Crystal record: Hf4TeS3O20 (Pm)

This crystal was built from TiSO5 (Pnma) by replacing Ti by Hf, then replacing 25% of the S by Te in an ordered pattern.

The geometry is from PBE (VASP, 520 eV cutoff) under symmetry constraints. Single-point runs followed with the hybrid HSE06@PBE (GPAW).

Computing times, on virtual CPUs of a shared server
Method | k-points | One run
PBE (VASP) | 2×4×3 | not given
HSE06@PBE (GPAW) | 1×2×2 | 3 min on 8 CPUs
One run is the wall time to compute the 28-atom cell from scratch, at fixed geometry with those k-points, plus any analysis of its bands, orbitals and charges, which differs between methods.

Spin-orbit coupling is left out of the properties listed below, though the crystal holds Te. The formation energy's elemental references include the S8 molecule.

The crystal is monoclinic (Pm). Its primitive cell in POSCAR format:
Hf4TeS3O20
1.0
0 0.1499 11.6611
-5.6588 0 0
0 -6.9874 -0.0897
O Te S Hf
20 1 3 4
Direct
0.9651 0.25 0.6105
0.4978 0.4997 0.5084
0.2245 0.25 0.0109
0.3989 0.25 0.8404
0.8349 0.983 0.3121
0.3868 0.4665 0.1369
0.1552 0.9651 0.6442
0.0659 0.75 0.3751
0.1552 0.5349 0.6442
0.7749 0.75 0.9889
0.0043 0.003 0.989
0.2718 0.75 0.4226
0.6009 0.75 0.1809
0.6068 0.5336 0.8846
0.3868 0.0335 0.1369
0.6068 0.9664 0.8846
0.8349 0.517 0.3121
0.0043 0.497 0.989
0.4978 0.0003 0.5084
0.7195 0.25 0.6194
0.838 0.25 0.4552
0.161 0.75 0.5255
0.6469 0.75 0.9826
0.3517 0.25 0.0362
0.0753 0.25 0.8412
0.4461 0.75 0.342
0.5473 0.25 0.6795
0.9404 0.75 0.1388

Band gap (eV): PBE gives 1.69, HSE06@PBE gives 3.53
Formation energy (eV/atom): PBE gives −2.185
Volume per atom (Å³): PBE gives 16.46

In PBE the gap is nearly direct; the valence edge is mainly O p; the conduction edge is mainly O p and Te s.

At 0 K, the machine-learned potential SevenNet-l3i5 finds it unstable, with imaginary vibration at the zone centre (down to 72i cm⁻¹). Its PBE energy of mixing from HfSO5 and HfTeO5 in the Pnma structure is +15 meV/atom.